BeNa2SnS4 (I-4)

BeNa2SnS4 was modelled from BeAg2SnS4 (I-4) by replacing Ag by Na.

r2SCAN: meta-GGA DFT (our DFT code), gave the structure
HSE06: hybrid DFT (our DFT code), at the r2SCAN geometry
PBEsol: plane-wave DFT (our DFT code), relaxed for itself

Computing times, on virtual CPUs of a shared AMD EPYC server
Method | k-points | One run
r2SCAN (our DFT code) | 7×7×7 | 96 s on 1 CPU
PBEsol (our DFT code) | 7×7×7 | 49 s on 1 CPU
mBJ (VASP) | 7×7×7 | not given
HSE06 (our DFT code) | 4×4×4 | 67 s on 1 CPU
B1WC (VASP) | 4×4×4 | not given
HSE06+BSE (VASP) | 7×7×7 | not given
One run is the wall time to compute the 8-atom cell from scratch, at fixed geometry with those k-points, plus any analysis of its bands, orbitals and charges, which differs between methods. The time of a method with +BSE in its name includes its semilocal bands and screening, but not the run whose gap it borrows.

The cell's proportions changed by 31% as it relaxed. The formation energy's elemental references include the S8 molecule.

Property | Method and value
Band gap (eV) | r2SCAN gives 2.90, HSE06 gives 3.45, PBEsol gives 2.29
Formation energy (eV/atom) | r2SCAN gives −1.059, PBEsol gives −0.904
Volume per atom (Å³) | r2SCAN gives 22.48, PBEsol gives 22.08
Mean static permittivity | r2SCAN gives 8.1, PBEsol gives 9.0
Bulk modulus (GPa) | PBEsol gives 36
Harmonic-mean electron mass (m_e) | r2SCAN gives 0.412, PBEsol gives 0.350

In r2SCAN the gap is direct; the valence edge is mainly S p; the conduction edge is mainly S p, S s and Sn s. Excitons were added by the Bethe-Salpeter equation (HSE06+BSE, in VASP), on r2SCAN bands moved rigidly to the gap of HSE06. In tests, such excitons' binding energies lay 10 to 90% above those of published calculations. The ions are held still. In a polar crystal their screening weakens the real binding, at times severalfold if it is well under 1 eV. The equation's k-mesh and limited bands can put its refractive index 5% off, or 10% near the absorption edge. HSE06's gap is often 1 to 3 eV too narrow in a wide-gap crystal, and about 1 eV in a thin film, which puts the excitons too low by as much, and an index up to 15% too high. In HSE06+BSE, the lowest direct exciton's binding energy is 0.37 eV, the lowest bright exciton's energy is 3.08 eV and the mean refractive index at 589 nm is 2.40. The binding energy counts from the smallest direct gap, and that exciton is bright.

At 0 K, r2SCAN finds no imaginary vibration at the zone centre.

data_BeNa2SnS4
_symmetry_space_group_name_H-M 'I-4'
_symmetry_Int_Tables_number 82
_cell_length_a 6.304
_cell_length_b 6.304
_cell_length_c 9.051
_cell_angle_alpha 90
_cell_angle_beta 90
_cell_angle_gamma 90
loop_
_atom_site_label
_atom_site_fract_x
_atom_site_fract_y
_atom_site_fract_z
Be1 0 0 0.5
S1 0.1847 0.2322 0.3892
Na1 0 0 0
Na2 0.5 0 0.25
Sn1 0 0.5 0.25

Na has 4 S at 2.77 to 2.79 Å; Be has 4 S at 2.12 Å; Sn has 4 S at 2.41 Å.